Computed properties of Ge4SSeTe2 (Fmm2)

The starting structure is a calculated one from the Alexandria database (agm004850257).

VASP relaxed the cell in HSE06, with PBE PAW potentials (S, Ge_d, Se, Te_GW), a 520 eV cutoff, Gaussian smearing of 0.1 eV, 25% exact exchange screened at 0.2 1/Å, and energies, forces and stresses corrected to twice the k-points along each axis by r2SCAN's change. A copy was also relaxed with r2SCAN (VASP) and the machine-learned potential PET-MAD-S 1.6.

Computing times, on virtual CPUs of a shared Intel Xeon server
Method | k-points | One run
HSE06 (VASP) | 3×3×3 | 12 min on 16 CPUs
r2SCAN (VASP) | 7×7×7 | 3.7 min on 6 CPUs
MS-B86bl (VASP) | 7×7×7 | 8.2 min on 2 CPUs
revTPSS (VASP) | 7×7×7 | 9.5 min on 1 CPU
PET-MAD-S 1.6 | n/a | under 1 s on 1 CPU
One run is the wall time to compute the 8-atom cell from scratch, at fixed geometry with those k-points, plus any analysis of its bands, orbitals and charges, which differs between methods. Semilocal runs correct the energies, forces and stresses of HSE06 (VASP) for a coarse k-mesh, and a single run's time leaves them out.

A machine-learned potential finds that this structure, once disturbed, distorts and gains at least 19 meV per atom. Spin-orbit coupling is left out of the properties listed below, though the crystal holds Te. The formation energy's elemental references include the S8 molecule. The HSE06 k-mesh is coarse, which can put its gap about 0.05 eV off.

Property | Method and value
Band gap (eV) | HSE06 gives 0.23, r2SCAN gives 0.10
Formation energy (eV/atom) | HSE06 gives −0.059, r2SCAN gives −0.057
Volume per atom (Å³) | HSE06 gives 25.14, r2SCAN gives 25.41, PET-MAD-S 1.6 gives 25.28

Local-orbital vdW-DF-cx in the program SIESTA disagrees on the formation energy, giving −0.207 eV/atom.

At 0 K, PET-MAD-S 1.6 finds it unstable, with imaginary vibration at the zone centre (down to 111i cm⁻¹).

data_Ge4SSeTe2
_symmetry_space_group_name_H-M 'Fmm2'
_symmetry_Int_Tables_number 42
_cell_length_a 7.969
_cell_length_b 11.65
_cell_length_c 8.665
_cell_angle_alpha 90
_cell_angle_beta 90
_cell_angle_gamma 90
loop_
_atom_site_label
_atom_site_fract_x
_atom_site_fract_y
_atom_site_fract_z
S1 0 0 0.4524
Ge1 0 0.2422 0.0026
Ge2 0.2351 0 0.2768
Se1 0 0 0.9771
Te1 0.25 0.25 0.223